Relaxed structures: Zn2GaAl

In Zn2GaAl, every Al atom was replaced by Mg, Ge, In or Sn. Each began in the structure of Zn2GaAl, and the atoms and the lattice relaxed within its symmetry.

Zn2GaAl (Pmma), relaxed in r2SCAN (VASP):
{"group": "Pmma", "cell": {"a": 3.972, "b": 3.971, "c": 7.835}, "sites": [["Al", "2f", 0.25, 0.5, 0.6311], ["Ga", "2e", 0.25, 0, 0.3637], ["Zn", "2e", 0.25, 0, 0.8818], ["Zn", "2f", 0.25, 0.5, 0.1152]]}

Zn2GaMg (Pmma), relaxed in r2SCAN (VASP):
{"group": "Pmma", "cell": {"a": 4.035, "b": 4.027, "c": 8.07}, "sites": [["Ga", "2e", 0.25, 0, 0.3518], ["Mg", "2f", 0.25, 0.5, 0.6398], ["Zn", "2e", 0.25, 0, 0.8866], ["Zn", "2f", 0.25, 0.5, 0.106]]}

Zn2GaGe (Pmma), unstable to distortion according to a learned potential, relaxed in r2SCAN (VASP) (doubtful: it relaxed to a cell whose proportions differ from the given one's by over 8%):
{"group": "Pmma", "cell": {"a": 3.87, "b": 3.826, "c": 9.111}, "sites": [["Ga", "2e", 0.25, 0, 0.3833], ["Ge", "2f", 0.25, 0.5, 0.6868], ["Zn", "2e", 0.25, 0, 0.8996], ["Zn", "2f", 0.25, 0.5, 0.1091]]}

Zn2GaIn (Pmma), held on the lattice of Zn2GaAl, relaxed in PBEsol (our DFT code):
{"group": "Pmma", "cell": {"a": 3.969, "b": 3.969, "c": 7.814}, "sites": [["Ga", "2e", 0.25, 0, 0.3456], ["In", "2f", 0.25, 0.5, 0.6425], ["Zn", "2e", 0.25, 0, 0.8964], ["Zn", "2f", 0.25, 0.5, 0.1038]]}

Zn2GaIn (Pmma), held on the lattice of Zn2GaAl, relaxed in r2SCAN (VASP):
{"group": "Pmma", "cell": {"a": 3.97, "b": 3.971, "c": 7.84}, "sites": [["Ga", "2e", 0.25, 0, 0.3413], ["In", "2f", 0.25, 0.5, 0.6413], ["Zn", "2e", 0.25, 0, 0.896], ["Zn", "2f", 0.25, 0.5, 0.1037]]}
